Relaxed structures: Ag2GeS3

In Ag2GeS3, a fraction x of the Ge atoms was replaced by Si. Every composition used one cell of 12 atoms with 2 of these sites, and the atoms and the lattice relaxed.

Ag4SiGeS6 (Cm), relaxed in PBEsol (VASP):
{"group": "Cm", "cell": {"a": 6.881, "b": 11.531, "c": 6.363, "beta": 90.74}, "sites": [["Ag", "4b", 0.1533, 0.1537, 0.5015], ["Ag", "4b", 0.3492, 0.3498, 0.0056], ["Ge", "2a", 0.339, 0, 0.9685], ["S", "2a", 0.1428, 0.5, 0.8217], ["S", "2a", 0.365, 0, 0.3397], ["S", "4b", 0.1894, 0.1613, 0.889], ["S", "4b", 0.3041, 0.346, 0.3908], ["Si", "2a", 0.161, 0.5, 0.4705]]}

Ag2SiS3 (Cmc21), relaxed in PBEsol (VASP):
{"group": "Cmc2_1", "cell": {"a": 11.379, "b": 6.881, "c": 6.288}, "sites": [["Ag", "8b", 0.1474, 0.1476, 0.4964], ["S", "4a", 0, 0.3683, 0.6748], ["S", "8b", 0.1566, 0.1976, 0.1068], ["Si", "4a", 0, 0.3409, 0.0318]]}

Ag2SiS3 (Cmc21), relaxed in r2SCAN (VASP):
{"group": "Cmc2_1", "cell": {"a": 11.525, "b": 7.048, "c": 6.276}, "sites": [["Ag", "8b", 0.1477, 0.1341, 0.5002], ["S", "4a", 0, 0.3704, 0.6721], ["S", "8b", 0.1539, 0.2083, 0.1057], ["Si", "4a", 0, 0.3467, 0.0289]]}
